Computed properties of Co10NiAg (P3m1)

Co10NiAg was derived from Co10NiCu (P3m1; itself made from Co by substitution) by replacing Cu by Ag.

PBE: plane-wave DFT (VASP), gave the structure
PET-OMat-S: machine-learned potential, relaxed for itself

Computing times, on virtual CPUs of a shared server
Method | k-points | One run
PBE (VASP) | 14×14×1 | 2.3 min on 8 CPUs
PET-OMat-S | n/a | under 1 s on 1 CPU
One run is the wall time to compute the 12-atom cell from scratch, at fixed geometry with those k-points, plus any analysis of its bands, orbitals and charges, which differs between methods.

The spins were started parallel, and another order may lie lower.

data_Co10NiAg
_symmetry_space_group_name_H-M 'P3m1'
_symmetry_Int_Tables_number 156
_cell_length_a 2.541
_cell_length_b 2.541
_cell_length_c 24.686
_cell_angle_alpha 90
_cell_angle_beta 90
_cell_angle_gamma 120
loop_
_atom_site_label
_atom_site_fract_x
_atom_site_fract_y
_atom_site_fract_z
Co1 0.3333 0.6667 0.0476
Co2 0.6667 0.3333 0.1273
Co3 0.3333 0.6667 0.2089
Co4 0.6667 0.3333 0.289
Co5 0.3333 0.6667 0.3703
Co6 0.6667 0.3333 0.4502
Co7 0.3333 0.6667 0.5323
Co8 0.6667 0.3333 0.6108
Co9 0.6667 0.3333 0.8058
Co10 0.3333 0.6667 0.8838
Ni1 0.6667 0.3333 0.9659
Ag1 0.3333 0.6667 0.7083

Formation energy (eV/atom): PBE gives 0.098, PET-OMat-S gives 0.095
Spin moment per atom (μB): PBE gives 1.45
Volume per atom (Å³): PBE gives 11.50, PET-OMat-S gives 11.46
Bulk modulus (GPa): PET-OMat-S gives 172

It has no band gap in PBE, and the states at the Fermi level are mainly Co d. PBE in the program Quantum ESPRESSO has no result, as it failed a test of convergence. Local-orbital PBE in the program CP2K has no result, as it didn't converge within the allowed steps.

At 0 K, PET-OMat-S finds no imaginary vibration at the zone centre. In PBE it is unstable against its elements.